Computed properties of CdZnNCl (R3m)

The starting structure is that of ZnSe (F-43m), with half of the Zn replaced by Cd and Se replaced by equal parts of N and Cl in one ordered arrangement.

Structure relaxed by PBEsol in the program GPAW. Relaxed separately: the machine-learned potential MACE-MPA-0.

Computing times, on virtual CPUs of a shared server
Method | k-points | One run
PBEsol (GPAW) | 9×9×9 | 5.1 min on 2 CPUs
MACE-MPA-0 | n/a | under 1 s on 1 CPU
One run is the wall time to compute the 4-atom cell from scratch, at fixed geometry with those k-points, plus any analysis of its bands, orbitals and charges, which differs between methods.

The crystal is trigonal (R3m). Its primitive cell in POSCAR format:
CdZnNCl
1.0
1.7312 2.9985 0
-1.7312 2.9985 0
0 -1.999 6.8632
N Cl Zn Cd
1 1 1 1
Direct
0.1309 0.1309 0.3928
0.615 0.615 0.845
0.4749 0.4749 0.4246
0.0292 0.0292 0.0875

Zn has 3 N at 2.01 Å; Cd has 3 Cl at 2.60 and 1 N at 2.10 Å.

Property | PBEsol | MACE-MPA-0
Formation energy (eV/atom) | −0.182 | −0.198
Volume per atom (Å³) | 17.81 | 19.45
Bulk modulus (GPa) | n/a | 28
Highest TO phonon at Γ (cm⁻¹) | 508 | 500

It has no band gap in PBEsol.

At 0 K, PBEsol finds no imaginary vibration at the zone centre.